Relaxed structures: HfZr3O8

In HfZr3O8, every Zr atom was replaced by Ti or Sn. Each began in the structure of HfZr3O8, and the atoms and the lattice relaxed within its symmetry.

HfTi3O8 (P-4m2), unstable to distortion according to a learned potential, relaxed in PBEsol (VASP):
{"group": "P-4m2", "cell": {"a": 3.418, "c": 10.223}, "sites": [["Hf", "1a", 0, 0, 0], ["O", "2g", 0, 0.5, 0.1673], ["O", "2g", 0, 0.5, 0.4154], ["O", "2g", 0, 0.5, 0.6609], ["O", "2g", 0, 0.5, 0.9021], ["Ti", "1d", 0, 0, 0.5], ["Ti", "2f", 0.5, 0.5, 0.2539]]}

HfSn3O8 (P-4m2), unstable to distortion according to a learned potential, relaxed in PBEsol (VASP):
{"group": "P-4m2", "cell": {"a": 3.561, "c": 10.687}, "sites": [["Hf", "1a", 0, 0, 0], ["O", "2g", 0, 0.5, 0.1543], ["O", "2g", 0, 0.5, 0.4068], ["O", "2g", 0, 0.5, 0.6585], ["O", "2g", 0, 0.5, 0.9095], ["Sn", "1d", 0, 0, 0.5], ["Sn", "2f", 0.5, 0.5, 0.2484]]}

HfTi3O8 (P-4m2), held on the lattice of HfZr3O8, relaxed in PBEsol (VASP):
{"group": "P-4m2", "cell": {"a": 3.578, "c": 10.33}, "sites": [["Hf", "1a", 0, 0, 0], ["O", "2g", 0, 0.5, 0.1724], ["O", "2g", 0, 0.5, 0.4221], ["O", "2g", 0, 0.5, 0.6686], ["O", "2g", 0, 0.5, 0.9101], ["Ti", "1d", 0, 0, 0.5], ["Ti", "2f", 0.5, 0.5, 0.2526]]}
